Relaxed structures from a DFT study of K on Bi's site in SrBi2Ta2O9 (Cmc21)

They can include metastable forms and reference structures, such as a clean host or a free molecule. Learned potentials proposed many of the starting structures, and made any amorphous part.

A periodic cell (Bi15KO72Sr8Ta16, charge +1, atomic moments summing to 0.8 μB), relaxed in r2SCAN:
112
Lattice="0 0 -11.1166 0 11.1055 -5.5583 12.5713 -2.7764 0" pbc="T T T"
O 10.415 8.43 -15.503
O 1.703 8.364 -15.382
O 6.263 8.34 -15.102
O 12.522 3.951 -14.089
O 8.611 4.58 -14.138
Ta 10.46 4.182 -13.999
Ta 2.096 6.966 -13.978
O 3.945 7.204 -14.044
Sr 0.009 9.735 -13.98
Bi 7.517 6.848 -13.669
Bi 4.979 4.176 -13.575
Bi 5.087 9.601 -13.621
O 10.428 2.674 -12.747
O 1.964 5.501 -12.713
O 10.5 8.235 -12.741
O 1.685 2.735 -12.606
O 10.829 5.484 -12.583
O 1.699 8.302 -12.599
O 6.234 2.636 -12.392
O 6.345 5.486 -12.397
O 6.322 8.267 -12.346
O 3.941 3.985 -11.488
O 8.645 0.869 -11.377
O 8.62 6.67 -11.283
O 12.549 7.173 -11.254
Sr 0.022 1.393 -11.165
Ta 10.475 1.385 -11.212
O 12.529 1.602 -11.237
Sr 12.566 4.144 -11.2
Ta 2.122 4.162 -11.228
Ta 10.565 6.966 -11.213
O 3.969 9.322 -11.215
Ta 2.155 9.697 -11.199
O 6.427 2.785 -11.072
K 4.391 1.153 -11.028
Bi 7.5 -1.188 -10.77
Bi 7.814 4.711 -10.775
Bi 5.04 7.101 -10.768
O 10.404 2.863 -9.962
O 10.468 8.439 -9.958
O 2.142 0.045 -9.882
O 2.067 5.624 -9.931
O 10.831 0.058 -9.808
O 1.806 2.803 -9.838
O 10.832 5.608 -9.829
O 1.664 8.37 -9.829
O 6.329 5.66 -9.588
O 6.299 8.406 -9.546
O 6.268 -0.055 -9.423
O 8.613 4.572 -8.56
O 3.946 7.299 -8.57
O 12.566 -1.615 -8.53
O 12.53 3.932 -8.509
Sr 0.013 4.175 -8.455
Ta 2.099 6.965 -8.452
Ta 10.51 -1.361 -8.424
Ta 2.144 1.412 -8.394
Ta 10.481 4.172 -8.419
Sr 12.57 6.941 -8.396
O 8.646 -0.972 -8.348
O 3.953 1.785 -8.293
Bi 5.027 9.518 -8.002
Bi 7.596 1.046 -7.947
Bi 7.516 6.745 -7.902
Bi 4.91 3.935 -7.771
O 10.436 2.675 -7.185
O 2.091 5.493 -7.172
O 10.459 8.238 -7.182
O 2.066 -0.067 -7.107
O 1.694 8.288 -7.054
O 10.938 -0.047 -7.029
O 1.636 2.749 -7.046
O 10.842 5.497 -7.031
O 6.316 2.664 -6.786
O 6.237 8.197 -6.758
O 6.265 -0.117 -6.712
O 6.212 5.463 -6.719
O 3.923 3.848 -5.85
O 8.627 0.951 -5.814
O 3.935 9.34 -5.753
Ta 10.462 1.367 -5.661
Ta 2.01 4.179 -5.656
O 0.003 4.453 -5.719
O 8.597 6.569 -5.736
O 12.565 7.189 -5.711
Sr 0.026 1.373 -5.632
Sr 12.549 4.19 -5.625
Ta 10.442 6.945 -5.642
Ta 2.086 9.699 -5.644
Bi 7.535 -1.33 -5.259
Bi 7.545 4.291 -5.15
Bi 4.984 7.08 -5.225
Bi 5.077 1.518 -5.139
O 10.412 2.859 -4.41
O 2.096 5.618 -4.366
O 2.11 0.053 -4.341
O 10.893 0.073 -4.264
O 1.713 2.826 -4.277
O 10.856 5.628 -4.263
O 6.315 0.042 -4.014
O 6.281 2.889 -3.964
O 6.254 5.645 -4.005
O 8.657 -0.975 -2.972
O 0.003 1.14 -2.956
O 3.957 1.787 -2.951
Ta 10.539 -1.377 -2.865
Ta 2.124 1.411 -2.873
Sr 12.569 1.423 -2.837
Bi 7.692 0.984 -2.46
O 2.125 -0.033 -1.553
O 10.909 -0.063 -1.489
O 6.346 -0.209 -1.285

A periodic cell (Bi15KO72Sr8Ta16, charge +3, atomic moments summing to 0.9 μB), relaxed in r2SCAN:
112
Lattice="0 0 -11.1166 0 11.1055 -5.5583 12.5713 -2.7764 0" pbc="T T T"
O 10.444 8.387 -15.473
O 1.72 8.336 -15.375
O 6.281 8.344 -15.139
O 8.646 4.576 -14.167
O 3.989 7.133 -14.106
Ta 10.48 4.175 -13.996
O 0.003 6.697 -14.021
Ta 2.123 6.952 -13.974
Sr 0.033 9.728 -13.971
Bi 7.594 6.843 -13.692
Bi 5.115 9.597 -13.624
O 10.445 2.688 -12.698
O 2.109 5.478 -12.682
O 10.479 8.263 -12.701
O 1.837 2.741 -12.578
O 10.843 5.496 -12.599
O 1.767 8.293 -12.588
O 6.353 5.467 -12.532
O 6.374 8.266 -12.361
O 5.788 2.942 -11.959
O 4.109 4.324 -11.39
O 8.552 0.985 -11.262
O 8.63 6.562 -11.307
O 12.541 7.153 -11.27
Sr 0.023 1.351 -11.177
Ta 10.368 1.361 -11.209
Ta 1.904 4.18 -11.203
Sr 12.554 4.19 -11.203
O 0.032 4.376 -11.245
Ta 10.574 6.955 -11.208
O 4.003 9.357 -11.16
Ta 2.179 9.681 -11.182
K 4.421 0.875 -10.993
O 5.004 3.386 -10.955
Bi 7.519 -1.218 -10.768
Bi 7.809 4.657 -10.835
Bi 5.046 7.128 -10.79
O 2.141 0.015 -9.864
O 10.488 2.832 -9.945
O 2.07 5.616 -9.912
O 10.453 8.406 -9.906
O 10.866 0.051 -9.836
O 1.889 2.8 -9.841
O 10.877 5.593 -9.831
O 1.67 8.357 -9.827
O 6.339 5.644 -9.658
O 6.336 8.396 -9.567
O 6.292 -0.07 -9.425
O 8.636 4.559 -8.65
O 3.967 7.302 -8.598
O 0.013 1.177 -8.525
O 12.562 3.917 -8.475
Ta 10.533 -1.375 -8.431
O 8.665 -0.969 -8.393
Ta 2.182 1.383 -8.377
Sr 12.569 1.385 -8.399
Ta 10.506 4.166 -8.429
Ta 2.113 6.955 -8.438
Sr 0.02 9.724 -8.398
O 3.994 1.739 -8.28
Bi 5.04 9.503 -8.062
Bi 7.633 1.045 -7.954
Bi 7.54 6.729 -7.97
Bi 4.902 3.936 -7.712
O 10.438 2.693 -7.156
O 2.075 -0.07 -7.08
O 2.156 5.486 -7.149
O 1.712 8.279 -7.05
O 10.45 8.264 -7.134
O 10.933 -0.04 -7.037
O 1.688 2.742 -7.044
O 10.849 5.503 -7.047
O 6.341 2.669 -6.77
O 6.267 5.443 -6.775
O 6.275 8.209 -6.803
O 6.304 -0.137 -6.726
O 8.626 0.956 -5.805
O 3.966 3.841 -5.758
Ta 10.465 1.351 -5.66
O 0.028 4.427 -5.729
O 8.614 6.519 -5.728
O 3.947 9.295 -5.746
O 0.014 9.944 -5.717
Sr 0.04 1.361 -5.637
Ta 2.025 4.164 -5.644
Sr 12.562 4.17 -5.627
Ta 10.456 6.917 -5.641
Ta 2.077 9.675 -5.64
Bi 7.58 -1.337 -5.294
Bi 7.625 4.302 -5.252
Bi 4.964 7.168 -5.308
Bi 5.089 1.499 -5.16
O 10.471 2.816 -4.369
O 2.048 0.031 -4.316
O 10.911 0.042 -4.279
O 1.73 2.803 -4.261
O 2.091 5.581 -4.336
O 10.905 5.593 -4.271
O 6.306 5.656 -4.099
O 6.352 0.045 -4.04
O 6.286 2.936 -3.955
O 4.003 1.679 -3.022
O 12.564 -1.593 -2.871
Ta 10.557 -1.38 -2.852
O 8.675 -0.895 -2.941
Ta 2.177 1.39 -2.875
Sr 12.562 1.406 -2.886
Bi 5.024 4.373 -2.82
Bi 7.645 0.963 -2.494
O 2.15 -0.039 -1.531
O 10.886 -0.018 -1.462
O 6.344 -0.206 -1.293

A periodic cell (Bi15KO72Sr8Ta16, charge +4), relaxed in r2SCAN:
112
Lattice="0 0 -11.1166 0 11.1055 -5.5583 12.5713 -2.7764 0" pbc="T T T"
O 10.517 8.375 -15.503
O 1.673 8.378 -15.444
O 6.178 8.847 -15.178
O 0.034 6.687 -14.136
Sr 12.529 6.938 -14.052
O 3.948 7.634 -14.07
Ta 10.483 4.162 -14.009
O 8.647 4.62 -14.045
Ta 2.04 6.992 -14.022
Bi 5.142 4.061 -13.485
Bi 7.706 6.696 -13.449
Bi 5.083 9.473 -13.346
O 10.463 2.669 -12.754
O 2.107 5.508 -12.771
O 10.324 8.206 -12.754
O 10.965 5.488 -12.663
O 1.769 2.716 -12.63
O 1.633 8.269 -12.626
O 6.683 2.975 -12.28
O 6.364 8.196 -12.284
O 6.293 5.546 -12.213
O 3.948 9.391 -11.499
O 4.014 3.993 -11.405
O 8.689 0.831 -11.336
Sr 0.022 1.365 -11.273
Ta 2.18 4.172 -11.258
O 0.032 4.33 -11.313
O 8.665 6.182 -11.326
O 12.551 7.228 -11.301
Ta 2.022 9.723 -11.26
Ta 10.548 1.323 -11.24
K 4.529 1.406 -11.163
Sr 0.033 6.861 -11.227
Ta 10.509 6.88 -11.243
Bi 7.75 -1.399 -11.018
Bi 7.304 4.338 -10.668
Bi 4.975 7.127 -10.692
O 2.062 0.082 -10.013
O 10.529 2.781 -9.985
O 2.082 5.632 -9.962
O 10.377 8.338 -9.969
O 10.921 -0.02 -9.861
O 10.971 5.572 -9.889
O 1.73 8.375 -9.88
O 1.889 2.795 -9.846
O 6.146 5.659 -9.487
O 6.303 8.416 -9.522
O 6.394 2.91 -9.437
O 4.708 0.268 -8.879
O 8.633 4.493 -8.942
O 8.558 -0.993 -8.713
Ta 10.358 -1.372 -8.474
O 0.018 1.16 -8.481
Ta 1.93 1.349 -8.467
O 12.531 3.914 -8.504
Ta 10.522 4.146 -8.521
Sr 0.036 4.16 -8.46
Ta 2.128 6.952 -8.456
O 3.96 7.348 -8.535
Sr -0.001 9.722 -8.436
O 4.064 1.324 -8.219
Bi 5.061 9.61 -7.971
Bi 5.129 3.993 -7.934
Bi 7.544 6.802 -7.94
Bi 7.616 1.291 -7.79
O 2.019 -0.156 -7.25
O 10.375 2.688 -7.229
O 2.126 5.467 -7.195
O 10.477 8.257 -7.186
O 10.828 -0.079 -7.102
O 1.839 2.703 -7.087
O 10.705 5.483 -7.116
O 1.666 8.264 -7.1
O 6.334 -0.165 -6.755
O 6.312 5.433 -6.792
O 6.337 8.247 -6.759
O 6.385 2.693 -6.678
O 8.616 1.03 -5.83
O 12.559 1.603 -5.786
O 8.571 6.72 -5.76
O 12.547 7.137 -5.81
O 3.914 9.296 -5.849
Sr 0.006 1.434 -5.657
Ta 10.516 1.39 -5.693
O 4.015 3.804 -5.712
Ta 2.193 4.173 -5.673
Sr 12.554 4.156 -5.696
Ta 10.458 6.921 -5.685
Ta 2.067 9.698 -5.714
Bi 7.594 -1.213 -5.092
Bi 5.063 1.586 -5.087
Bi 7.523 4.397 -5.12
Bi 4.977 7.296 -5.111
O 2.156 0.085 -4.447
O 10.454 2.837 -4.407
O 2.211 5.662 -4.41
O 10.823 0.023 -4.332
O 1.726 2.841 -4.304
O 10.844 5.564 -4.333
O 6.317 0.094 -3.932
O 6.348 2.91 -3.94
O 6.303 5.776 -3.901
O 0.009 1.143 -3.024
O 4.001 1.77 -2.954
Ta 10.511 -1.399 -2.916
O 8.633 -1.012 -2.907
Ta 2.138 1.417 -2.923
Sr 0.028 4.151 -2.889
Bi 7.673 1.176 -2.288
O 2.116 -0.077 -1.663
O 10.922 -0.071 -1.554
O 6.38 -0.16 -1.135

A periodic cell (Bi15KO72Sr8Ta16, charge +3, atomic moments summing to 0.9 μB), relaxed in r2SCAN:
112
Lattice="0 0 -11.1166 0 11.1055 -5.5583 12.5713 -2.7764 0" pbc="T T T"
O 1.68 8.342 -15.373
O 10.822 8.301 -15.37
O 6.317 8.356 -15.342
O 3.974 7.231 -14.274
Bi 7.798 7.239 -14.189
Ta 10.474 4.181 -13.977
Ta 2.141 6.959 -13.984
O 0.028 6.744 -13.857
Bi 5.107 9.589 -13.857
Sr 0.042 9.728 -13.928
O 10.405 2.746 -12.585
O 2.197 5.522 -12.599
O 10.725 5.522 -12.56
O 1.872 8.302 -12.582
O 10.48 8.277 -12.566
O 2.001 2.776 -12.539
O 6.363 8.31 -12.534
O 5.808 4.466 -12.233
O 4.816 3.722 -11.717
O 0.016 4.305 -11.323
O 0.038 9.858 -11.303
Sr 0.03 1.343 -11.171
Ta 10.342 1.367 -11.182
Ta 1.898 4.183 -11.195
Sr 12.552 4.185 -11.233
Ta 2.106 9.68 -11.174
Bi 7.534 -1.079 -11.085
K 4.509 1.18 -11.074
Ta 10.48 6.903 -11.149
O 8.514 1.088 -11.028
O 8.629 6.59 -10.963
O 3.982 9.319 -11.039
O 4.066 4.399 -10.768
Bi 4.925 7.261 -10.847
Bi 7.798 4.434 -10.632
O 2.06 0.018 -9.826
O 10.822 -0.01 -9.8
O 1.798 2.773 -9.806
O 10.618 2.759 -9.824
O 10.96 5.537 -9.783
O 1.887 5.56 -9.808
O 1.646 8.31 -9.801
O 10.648 8.334 -9.788
O 6.356 8.419 -9.678
O 6.304 -0.092 -9.612
O 6.445 2.93 -9.59
O 6.32 5.674 -9.649
O 3.981 7.218 -8.754
O 8.632 -1.692 -8.685
O 8.666 4.495 -8.67
Ta 10.521 -1.42 -8.41
Sr 12.537 1.35 -8.391
Ta 2.206 1.391 -8.384
Bi 7.442 1.37 -8.426
Ta 10.559 4.147 -8.372
Ta 2.136 6.955 -8.425
Sr 0.032 9.739 -8.398
O 0 1.246 -8.289
O 4.023 1.705 -8.304
O 12.551 3.949 -8.246
Bi 5.158 4.035 -8.199
Bi 7.505 6.888 -8.203
Bi 5.088 9.692 -8.218
O 2.217 5.538 -7.056
O 2.164 -0.039 -7.027
O 10.587 -0.027 -7.021
O 10.336 2.727 -7.031
O 1.795 2.758 -7.019
O 10.658 5.526 -6.985
O 1.86 8.303 -7.047
O 6.262 8.304 -6.959
O 10.378 8.322 -7.026
O 6.31 -0.054 -6.935
O 6.361 2.675 -6.924
O 6.355 5.535 -6.907
O 0 4.357 -5.815
O 0.04 9.882 -5.832
Sr 0.011 1.333 -5.659
Ta 2.001 4.153 -5.672
Bi 7.54 -1.349 -5.562
Bi 5.087 1.407 -5.629
Ta 10.417 1.357 -5.592
Sr 0.018 6.938 -5.607
Ta 10.528 6.941 -5.599
O 4.003 9.35 -5.604
Ta 2.146 9.686 -5.63
O 3.961 3.86 -5.507
Bi 4.985 7.14 -5.458
Bi 7.629 4.371 -5.265
O 8.591 1.085 -5.231
O 8.641 6.769 -5.209
O 1.989 0.002 -4.253
O 10.985 -0.01 -4.26
O 10.671 2.763 -4.255
O 1.98 5.536 -4.265
O 6.268 -0.019 -4.244
O 1.654 2.797 -4.235
O 6.28 2.811 -4.22
O 10.965 5.552 -4.236
O 6.232 5.606 -4.148
Bi 4.664 4.03 -3.456
O 8.647 4.431 -3.173
O 8.668 -0.961 -3.078
O 3.977 1.781 -3.127
Bi 7.707 1.058 -3.023
Ta 2.15 1.396 -2.877
Sr 12.549 1.42 -2.87
Ta 10.529 -1.378 -2.847
O 0.028 1.236 -2.676
O 2.251 0.001 -1.484
O 6.364 -0.03 -1.534
O 10.738 0.008 -1.44

A periodic cell (Bi15KO72Sr8Ta16, charge +1, atomic moments summing to 0.8 μB), relaxed in r2SCAN:
112
Lattice="0 0 -11.1166 0 11.1055 -5.5583 12.5713 -2.7764 0" pbc="T T T"
O 10.421 8.418 -15.511
O 1.697 8.378 -15.403
O 6.297 8.603 -15.243
O 0.007 6.716 -14.126
O 3.947 7.41 -14.09
Ta 10.468 4.197 -13.985
O 8.624 4.611 -13.975
Ta 2.075 6.971 -14.003
Sr 12.562 6.98 -13.998
Bi 5.014 3.962 -13.56
Bi 7.605 6.774 -13.561
Bi 4.979 9.499 -13.421
O 10.501 2.709 -12.734
O 2.048 5.509 -12.731
O 10.45 8.238 -12.738
O 1.73 2.726 -12.609
O 10.935 5.504 -12.606
O 1.664 8.284 -12.617
O 6.381 2.795 -12.406
O 6.282 5.505 -12.372
O 6.28 8.194 -12.341
O 8.674 0.956 -11.459
O 3.966 3.964 -11.434
O 8.625 6.498 -11.397
O 3.936 9.345 -11.412
O 0.003 4.386 -11.265
Bi 7.645 -1.598 -11.154
K 4.373 1.264 -11.171
Sr 0.022 1.386 -11.175
Ta 10.494 1.365 -11.227
Ta 2.137 4.17 -11.227
Sr -0.001 6.914 -11.182
Ta 10.477 6.922 -11.225
O 12.558 7.17 -11.232
Ta 2.07 9.701 -11.223
Bi 7.531 4.297 -11.021
Bi 5.051 6.971 -10.787
O 10.438 8.401 -9.963
O 2.152 0.069 -9.918
O 10.425 2.839 -9.948
O 2.095 5.629 -9.932
O 10.854 0.055 -9.831
O 1.807 2.813 -9.836
O 10.82 5.591 -9.823
O 1.716 8.367 -9.835
O 6.513 1.53 -9.656
O 6.272 5.5 -9.652
O 6.209 2.83 -9.636
O 6.281 8.316 -9.569
O 12.537 -1.599 -8.533
O 8.602 -0.936 -8.504
O 12.551 3.924 -8.499
Sr 0.004 4.167 -8.453
O 8.598 4.501 -8.454
O 3.955 7.299 -8.508
Ta 10.447 -1.363 -8.443
Ta 2.115 1.412 -8.408
Ta 10.452 4.156 -8.44
Sr 12.556 6.924 -8.418
Ta 2.107 6.954 -8.434
O 3.925 1.759 -8.236
Bi 7.547 6.547 -8.081
Bi 5.023 9.484 -8.025
Bi 4.916 3.869 -7.869
Bi 7.811 1.141 -7.684
O 2.006 -0.082 -7.15
O 10.43 2.661 -7.168
O 2.097 5.471 -7.16
O 10.522 8.249 -7.178
O 1.682 8.287 -7.063
O 10.856 -0.044 -7.035
O 1.616 2.753 -7.043
O 10.841 5.491 -7.04
O 6.339 -0.123 -6.759
O 6.362 2.683 -6.76
O 6.231 5.425 -6.774
O 6.342 8.189 -6.818
O 3.935 3.745 -5.806
O 8.592 6.695 -5.811
O 3.93 9.323 -5.815
Sr 12.56 -1.418 -5.661
O 8.644 0.983 -5.66
O 12.555 1.673 -5.69
Ta 2.091 4.154 -5.66
Ta 10.456 6.934 -5.669
Ta 2.088 9.706 -5.66
O 0.004 9.961 -5.713
Ta 10.551 1.394 -5.619
Sr 12.563 4.196 -5.648
Bi 5.063 1.488 -5.187
Bi 7.474 4.326 -5.224
Bi 5.005 7.161 -5.172
Bi 7.55 -1.308 -5.096
O 2.167 0.057 -4.383
O 10.425 2.874 -4.378
O 2.163 5.623 -4.382
O 10.898 0.047 -4.254
O 1.687 2.831 -4.28
O 10.83 5.617 -4.273
O 6.284 2.873 -4.06
O 6.231 -0.007 -3.968
O 6.292 5.72 -4.008
O 0.032 1.116 -2.994
O 3.961 1.777 -2.987
Ta 10.501 -1.384 -2.878
O 8.634 -1.087 -2.931
Ta 2.089 1.4 -2.9
Sr 0.023 4.191 -2.827
Bi 7.535 1.2 -2.289
O 2.128 -0.044 -1.587
O 10.934 -0.071 -1.502
O 6.334 -0.245 -1.173

A periodic cell (Bi15KO72Sr8Ta16), relaxed in r2SCAN:
112
Lattice="0 0 -11.1166 0 11.1055 -5.5583 12.5713 -2.7764 0" pbc="T T T"
O 10.321 8.448 -15.511
O 1.694 8.39 -15.405
O 6.285 8.351 -15.119
O 12.528 3.915 -14.153
O 8.612 4.577 -14.108
O 3.938 7.271 -14.071
Ta 10.474 4.19 -14.029
Ta 2.082 6.955 -14.027
Sr 0 9.75 -13.998
Bi 4.976 9.448 -13.563
Bi 5.069 3.988 -13.48
Bi 7.575 6.742 -13.533
O 10.445 2.709 -12.761
O 10.397 8.295 -12.756
O 1.995 5.505 -12.745
O 1.714 2.75 -12.621
O 10.874 5.518 -12.648
O 1.665 8.291 -12.645
O 6.416 2.795 -12.323
O 6.298 5.489 -12.324
O 6.305 8.219 -12.332
O 3.959 3.993 -11.387
O 3.921 9.319 -11.357
O 8.615 0.994 -11.338
O 12.543 1.635 -11.281
O 8.628 6.54 -11.35
O 12.546 7.204 -11.312
Sr 0.008 1.424 -11.224
Ta 10.467 1.404 -11.234
Ta 2.124 4.188 -11.243
Sr 0.001 6.945 -11.224
Ta 10.469 6.951 -11.248
Ta 2.098 9.713 -11.246
K 4.614 1.341 -10.946
Bi 7.487 -1.228 -10.773
Bi 7.582 4.225 -10.791
Bi 5.061 6.984 -10.789
O 10.402 2.887 -9.975
O 2.083 5.644 -9.951
O 10.454 8.414 -9.966
O 2.152 0.094 -9.933
O 10.881 0.071 -9.871
O 10.88 5.627 -9.869
O 1.772 2.83 -9.849
O 1.697 8.401 -9.849
O 6.272 5.509 -9.596
O 6.291 8.338 -9.573
O 6.243 -0.072 -9.41
O 6.731 2.719 -9.247
O 12.513 -1.616 -8.569
O 0.009 6.745 -8.584
Ta 10.515 -1.325 -8.458
O 8.663 -0.675 -8.462
Sr 0.023 4.219 -8.478
Ta 10.508 4.232 -8.461
O 8.676 4.634 -8.466
Ta 2.092 6.986 -8.458
O 3.95 7.28 -8.535
Ta 2.147 1.431 -8.428
Sr 12.569 6.998 -8.449
O 3.948 1.753 -8.298
Bi 7.322 1.059 -7.964
Bi 5.131 3.848 -8.01
Bi 7.58 6.654 -7.957
Bi 5.028 9.472 -7.949
O 2.029 -0.053 -7.169
O 10.597 2.753 -7.21
O 2.019 5.509 -7.171
O 10.489 8.275 -7.185
O 10.957 -0.022 -7.072
O 1.615 2.766 -7.07
O 10.933 5.554 -7.073
O 1.676 8.32 -7.074
O 6.282 5.374 -6.77
O 6.165 -0.168 -6.7
O 6.308 2.549 -6.7
O 6.295 8.173 -6.747
O 8.616 1.149 -6.193
O 3.95 3.819 -5.845
O 8.633 6.533 -5.832
O 3.93 9.35 -5.79
Ta 10.505 1.419 -5.734
O 12.516 1.651 -5.652
Ta 2.127 4.165 -5.699
Sr -0.001 6.952 -5.672
Ta 10.469 6.961 -5.673
O 12.553 7.24 -5.674
Ta 2.095 9.728 -5.662
Sr 12.569 -1.384 -5.64
Bi 7.573 4.265 -5.153
Bi 5.062 7.019 -5.213
Bi 7.484 -1.337 -5.141
Bi 5.004 1.478 -5.11
O 2.117 0.077 -4.389
O 10.33 2.871 -4.439
O 2.119 5.635 -4.411
O 10.706 0.078 -4.327
O 1.737 2.841 -4.3
O 10.85 5.628 -4.297
O 6.26 0.039 -3.984
O 6.309 2.816 -3.995
O 6.302 5.609 -4.003
O 12.561 -1.56 -3.012
O 8.577 -1.105 -2.974
Ta 10.429 -1.359 -2.899
Ta 2.098 1.422 -2.899
Sr 12.559 1.389 -2.891
O 3.959 1.739 -2.939
Bi 7.515 1.223 -2.308
O 2.057 -0.036 -1.601
O 10.849 -0.028 -1.534
O 6.301 -0.197 -1.229

A periodic cell (Bi15KO72Sr8Ta16), relaxed in r2SCAN:
112
Lattice="0 0 -11.1166 0 11.1055 -5.5583 12.5713 -2.7764 0" pbc="T T T"
O 10.472 8.422 -15.538
O 1.7 8.403 -15.385
O 6.395 8.365 -15.121
O 12.565 3.96 -14.119
O 3.95 7.346 -14.054
Ta 10.483 4.207 -13.986
O 8.629 4.553 -14.041
Ta 2.084 6.978 -14.001
Sr 0 9.765 -13.976
Bi 5.049 4.036 -13.521
Bi 7.589 6.738 -13.475
Bi 4.973 9.478 -13.447
O 10.536 2.719 -12.745
O 2.013 5.512 -12.731
O 10.471 8.254 -12.748
O 1.75 2.744 -12.586
O 10.89 5.526 -12.6
O 1.671 8.288 -12.61
O 6.379 2.812 -12.367
O 6.271 5.505 -12.283
O 6.279 8.21 -12.318
O 8.654 1.069 -11.468
O 3.969 4.066 -11.371
O 3.936 9.379 -11.447
O 12.568 1.627 -11.25
O 8.616 6.638 -11.319
Sr 0.026 1.416 -11.177
Ta 10.48 1.393 -11.223
Ta 2.13 4.205 -11.214
Sr 0.002 6.941 -11.187
Ta 10.448 6.943 -11.211
Ta 2.068 9.724 -11.219
O 0.015 9.963 -11.248
K 4.454 1.473 -10.989
O 6.296 -0.19 -10.933
Bi 7.826 -1.681 -10.789
Bi 5.08 6.965 -10.798
Bi 7.441 4.089 -10.749
O 10.403 2.884 -9.963
O 10.496 8.432 -9.961
O 2.161 0.091 -9.929
O 2.079 5.66 -9.926
O 10.837 0.083 -9.829
O 1.815 2.836 -9.825
O 10.846 5.618 -9.82
O 1.742 8.396 -9.821
O 6.244 5.547 -9.558
O 6.286 8.345 -9.563
O 6.422 2.775 -9.369
O 8.591 -1.079 -8.718
O 12.53 -1.577 -8.547
O 12.557 3.932 -8.515
O 3.949 7.305 -8.454
Ta 10.478 -1.364 -8.444
Ta 2.146 1.427 -8.402
Sr 0.006 4.176 -8.423
Ta 10.465 4.185 -8.439
O 8.625 4.557 -8.412
Ta 2.09 6.964 -8.414
Sr 12.568 6.965 -8.425
O 3.95 1.744 -8.247
Bi 5.079 3.866 -8.041
Bi 7.555 6.657 -8.015
Bi 4.965 9.387 -7.988
Bi 7.608 1.324 -7.814
O 2.006 -0.073 -7.17
O 10.443 2.677 -7.199
O 2.082 5.484 -7.151
O 10.485 8.251 -7.194
O 1.654 8.299 -7.056
O 10.792 -0.056 -7.047
O 1.636 2.75 -7.036
O 10.895 5.502 -7.037
O 6.29 -0.094 -6.875
O 6.271 5.442 -6.751
O 6.325 8.203 -6.773
O 6.366 2.704 -6.669
O 8.601 1.078 -5.764
O 8.625 6.661 -5.774
O 3.916 9.255 -5.825
O 12.527 1.65 -5.723
O 3.937 3.749 -5.711
Ta 2.119 4.153 -5.654
Ta 10.499 6.929 -5.676
Ta 2.102 9.724 -5.656
O 0.018 9.995 -5.726
Sr 12.555 -1.387 -5.639
Ta 10.493 1.412 -5.641
Sr 0.01 6.943 -5.632
Bi 7.53 4.316 -5.185
Bi 5.073 7.079 -5.2
Bi 7.511 -1.228 -5.106
Bi 5.005 1.565 -5.133
O 2.161 0.09 -4.389
O 10.426 2.889 -4.396
O 2.115 5.64 -4.384
O 10.86 0.075 -4.266
O 1.661 2.844 -4.268
O 10.859 5.63 -4.271
O 6.309 2.871 -3.992
O 6.291 5.626 -3.962
O 6.237 0.061 -3.943
O 8.626 -1.042 -2.997
O 0.028 1.157 -2.955
O 3.946 1.821 -3.007
Ta 10.476 -1.361 -2.88
Ta 2.097 1.424 -2.884
Sr 0.013 4.202 -2.84
Bi 7.566 1.348 -2.36
O 2.151 -0.047 -1.6
O 10.899 -0.056 -1.493
O 6.223 -0.083 -1.285
